Relaxed structures: TaSe2

In TaSe2, one Se atom in 24 (site 2 of 2) was replaced by C, O or Sn. All runs used one cell of 36 atoms, in which the atoms and the lattice relaxed.

C substituting for Se (site 2 of 2) in TaSe2 (P63/mmc), 1 in 24, relaxed in r2SCAN+D3(BJ) (VASP):
{"group": "P31m", "cell": {"a": 6.01, "c": 25.189}, "sites": [["C", "1a", 0, 0, 0.7303], ["Se", "1a", 0, 0, 0.0644], ["Se", "1a", 0, 0, 0.4337], ["Se", "1a", 0, 0, 0.8144], ["Se", "2b", "1/3", "2/3", 0.0646], ["Se", "2b", "1/3", "2/3", 0.4337], ["Se", "2b", "1/3", "2/3", 0.6809], ["Se", "2b", "1/3", "2/3", 0.8134], ["Se", "3c", 0, 0.3326, 0.5638], ["Se", "3c", 0, 0.3327, 0.9344], ["Se", "3c", 0, 0.3336, 0.1836], ["Se", "3c", 0, 0.3336, 0.3146], ["Ta", "3c", 0, 0.6586, 0.7469], ["Ta", "3c", 0, 0.6659, 0.9995], ["Ta", "3c", 0, 0.6663, 0.4986], ["Ta", "3c", 0, 0.6672, 0.2491]]}

C substituting for Se (site 2 of 2) in TaSe2 (P63/mmc), 1 in 24, relaxed in rev-vdW-DF2 (VASP):
{"group": "P31m", "cell": {"a": 5.988, "c": 25.119}, "sites": [["C", "1a", 0, 0, 0.7264], ["Se", "1a", 0, 0, 0.0659], ["Se", "1a", 0, 0, 0.4321], ["Se", "1a", 0, 0, 0.8166], ["Se", "2b", "1/3", "2/3", 0.0662], ["Se", "2b", "1/3", "2/3", 0.4322], ["Se", "2b", "1/3", "2/3", 0.68], ["Se", "2b", "1/3", "2/3", 0.8146], ["Se", "3c", 0, 0.3321, 0.933], ["Se", "3c", 0, 0.3326, 0.5653], ["Se", "3c", 0, 0.3334, 0.3159], ["Se", "3c", 0, 0.3335, 0.1825], ["Ta", "3c", 0, 0.6617, 0.747], ["Ta", "3c", 0, 0.6653, 0.9995], ["Ta", "3c", 0, 0.6664, 0.4986], ["Ta", "3c", 0, 0.6668, 0.2492]]}

O substituting for Se (site 2 of 2) in TaSe2 (P63/mmc), 1 in 24, relaxed in r2SCAN+D3(BJ) (VASP):
{"group": "P31m", "cell": {"a": 5.963, "c": 25.25}, "sites": [["O", "1a", 0, 0, 0.7086], ["Se", "1a", 0, 0, 0.0656], ["Se", "1a", 0, 0, 0.4348], ["Se", "1a", 0, 0, 0.8187], ["Se", "2b", "1/3", "2/3", 0.0655], ["Se", "2b", "1/3", "2/3", 0.4348], ["Se", "2b", "1/3", "2/3", 0.6808], ["Se", "2b", "1/3", "2/3", 0.8096], ["Se", "3c", 0, 0.3325, 0.5655], ["Se", "3c", 0, 0.3335, 0.1845], ["Se", "3c", 0, 0.3336, 0.3159], ["Se", "3c", 0, 0.3341, 0.9349], ["Ta", "3c", 0, 0.6663, 0.5001], ["Ta", "3c", 0, 0.6671, 0.2502], ["Ta", "3c", 0, 0.6673, 0.0002], ["Ta", "3c", 0, 0.6857, 0.7458]]}

O substituting for Se (site 2 of 2) in TaSe2 (P63/mmc), 1 in 24, relaxed in rev-vdW-DF2 (VASP):
{"group": "P31m", "cell": {"a": 5.943, "c": 25.214}, "sites": [["O", "1a", 0, 0, 0.7079], ["Se", "1a", 0, 0, 0.0671], ["Se", "1a", 0, 0, 0.4332], ["Se", "1a", 0, 0, 0.8197], ["Se", "2b", "1/3", "2/3", 0.0669], ["Se", "2b", "1/3", "2/3", 0.4333], ["Se", "2b", "1/3", "2/3", 0.68], ["Se", "2b", "1/3", "2/3", 0.8107], ["Se", "3c", 0, 0.3326, 0.5669], ["Se", "3c", 0, 0.3334, 0.1833], ["Se", "3c", 0, 0.3335, 0.317], ["Se", "3c", 0, 0.3344, 0.9334], ["Ta", "3c", 0, 0.6664, 0.5], ["Ta", "3c", 0, 0.6668, 0.2501], ["Ta", "3c", 0, 0.6677, 0.0002], ["Ta", "3c", 0, 0.6859, 0.7459]]}

Sn substituting for Se (site 2 of 2) in TaSe2 (P63/mmc), 1 in 24, relaxed in r2SCAN+D3(BJ) (VASP):
{"group": "P31m", "cell": {"a": 5.969, "c": 25.265}, "sites": [["Se", "1a", 0, 0, 0.0656], ["Se", "1a", 0, 0, 0.4393], ["Se", "1a", 0, 0, 0.8128], ["Se", "2b", "1/3", "2/3", 0.0658], ["Se", "2b", "1/3", "2/3", 0.4346], ["Se", "2b", "1/3", "2/3", 0.6834], ["Se", "2b", "1/3", "2/3", 0.8171], ["Se", "3c", 0, 0.3225, 0.5672], ["Se", "3c", 0, 0.3328, 0.9351], ["Se", "3c", 0, 0.3338, 0.3161], ["Se", "3c", 0, 0.334, 0.1847], ["Sn", "1a", 0, 0, 0.661], ["Ta", "3c", 0, 0.6523, 0.5017], ["Ta", "3c", 0, 0.6607, 0.7508], ["Ta", "3c", 0, 0.6661, 0.0004], ["Ta", "3c", 0, 0.6684, 0.2505]]}

Sn substituting for Se (site 2 of 2) in TaSe2 (P63/mmc), 1 in 24, relaxed in rev-vdW-DF2 (VASP):
{"group": "P31m", "cell": {"a": 5.947, "c": 25.349}, "sites": [["Se", "1a", 0, 0, 0.0674], ["Se", "1a", 0, 0, 0.4355], ["Se", "1a", 0, 0, 0.8158], ["Se", "2b", "1/3", "2/3", 0.0676], ["Se", "2b", "1/3", "2/3", 0.4322], ["Se", "2b", "1/3", "2/3", 0.6837], ["Se", "2b", "1/3", "2/3", 0.8192], ["Se", "3c", 0, 0.3259, 0.5665], ["Se", "3c", 0, 0.3327, 0.9346], ["Se", "3c", 0, 0.3332, 0.3165], ["Se", "3c", 0, 0.3333, 0.1835], ["Sn", "1a", 0, 0, 0.6625], ["Ta", "3c", 0, 0.657, 0.4999], ["Ta", "3c", 0, 0.6612, 0.7522], ["Ta", "3c", 0, 0.666, 0.001], ["Ta", "3c", 0, 0.6669, 0.2501]]}
